Relaxed structures: Hf3ScTi4Si8

Biaxial strain was applied to Hf3ScTi4Si8 in the (001) plane. Positive strain is tensile. Indices refer to the conventional cell of the ordered crystal (Pm). The atoms and the rest of the lattice relaxed, so that the only stress is the imposed one.

Hf3ScTi4Si8 (Pm), +0.8% biaxial strain in the (001) plane, relaxed in PBEsol:
{"group": "Pm", "cell": {"a": 6.771, "b": 3.698, "c": 10.148, "beta": 90.15}, "sites": [["Hf", "1a", 0.3276, 0, 0.3114], ["Hf", "1b", 0.1783, 0.5, 0.5685], ["Hf", "1b", 0.6771, 0.5, 0.182], ["Sc", "1a", 0.8275, 0, 0.4373], ["Si", "1a", 0.4509, 0, 0.0625], ["Si", "1a", 0.4641, 0, 0.581], ["Si", "1a", 0.9493, 0, 0.6872], ["Si", "1a", 0.9658, 0, 0.1683], ["Si", "1b", 0.039, 0.5, 0.8298], ["Si", "1b", 0.0434, 0.5, 0.3156], ["Si", "1b", 0.5399, 0.5, 0.9204], ["Si", "1b", 0.5457, 0.5, 0.4357], ["Ti", "1a", 0.3145, 0, 0.8152], ["Ti", "1a", 0.816, 0, 0.9347], ["Ti", "1b", 0.1825, 0.5, 0.0614], ["Ti", "1b", 0.6784, 0.5, 0.689]]}

Hf3ScTi4Si8 (Pm), +1.6% biaxial strain in the (001) plane, relaxed in PBEsol:
{"group": "Pm", "cell": {"a": 6.825, "b": 3.728, "c": 10.105, "beta": 90.16}, "sites": [["Hf", "1a", 0.3263, 0, 0.3117], ["Hf", "1b", 0.1796, 0.5, 0.5689], ["Hf", "1b", 0.6784, 0.5, 0.1816], ["Sc", "1a", 0.8262, 0, 0.4369], ["Si", "1a", 0.4519, 0, 0.0627], ["Si", "1a", 0.4642, 0, 0.5815], ["Si", "1a", 0.9503, 0, 0.687], ["Si", "1a", 0.9662, 0, 0.1678], ["Si", "1b", 0.0382, 0.5, 0.8303], ["Si", "1b", 0.0433, 0.5, 0.3158], ["Si", "1b", 0.5391, 0.5, 0.92], ["Si", "1b", 0.5451, 0.5, 0.4354], ["Ti", "1a", 0.3126, 0, 0.8158], ["Ti", "1a", 0.8141, 0, 0.9341], ["Ti", "1b", 0.1845, 0.5, 0.0619], ["Ti", "1b", 0.6801, 0.5, 0.6885]]}

Hf3ScTi4Si8 (Pm), +2.4% biaxial strain in the (001) plane, relaxed in PBEsol:
{"group": "Pm", "cell": {"a": 6.879, "b": 3.757, "c": 10.062, "beta": 90.17}, "sites": [["Hf", "1a", 0.325, 0, 0.3121], ["Hf", "1b", 0.1809, 0.5, 0.5692], ["Hf", "1b", 0.6797, 0.5, 0.1812], ["Sc", "1a", 0.8249, 0, 0.4365], ["Si", "1a", 0.453, 0, 0.063], ["Si", "1a", 0.4643, 0, 0.5821], ["Si", "1a", 0.9514, 0, 0.6868], ["Si", "1a", 0.9666, 0, 0.1673], ["Si", "1b", 0.0373, 0.5, 0.8307], ["Si", "1b", 0.0431, 0.5, 0.3159], ["Si", "1b", 0.5382, 0.5, 0.9197], ["Si", "1b", 0.5444, 0.5, 0.4351], ["Ti", "1a", 0.3106, 0, 0.8164], ["Ti", "1a", 0.8122, 0, 0.9336], ["Ti", "1b", 0.1867, 0.5, 0.0623], ["Ti", "1b", 0.682, 0.5, 0.6881]]}

Hf3ScTi4Si8 (Pm), +2.4% biaxial strain in the (001) plane, other dimensions held, relaxed in PBEsol:
{"group": "Pm", "cell": {"a": 6.879, "b": 3.757, "c": 10.191, "beta": 90.14}, "sites": [["Hf", "1a", 0.3261, 0, 0.3116], ["Hf", "1b", 0.1795, 0.5, 0.5688], ["Hf", "1b", 0.6784, 0.5, 0.1816], ["Sc", "1a", 0.8259, 0, 0.437], ["Si", "1a", 0.4521, 0, 0.0628], ["Si", "1a", 0.4634, 0, 0.5814], ["Si", "1a", 0.9504, 0, 0.6871], ["Si", "1a", 0.9659, 0, 0.1678], ["Si", "1b", 0.0388, 0.5, 0.8301], ["Si", "1b", 0.0434, 0.5, 0.3157], ["Si", "1b", 0.5397, 0.5, 0.9203], ["Si", "1b", 0.5444, 0.5, 0.4352], ["Ti", "1a", 0.313, 0, 0.8159], ["Ti", "1a", 0.8146, 0, 0.9341], ["Ti", "1b", 0.1847, 0.5, 0.0618], ["Ti", "1b", 0.6798, 0.5, 0.6885]]}
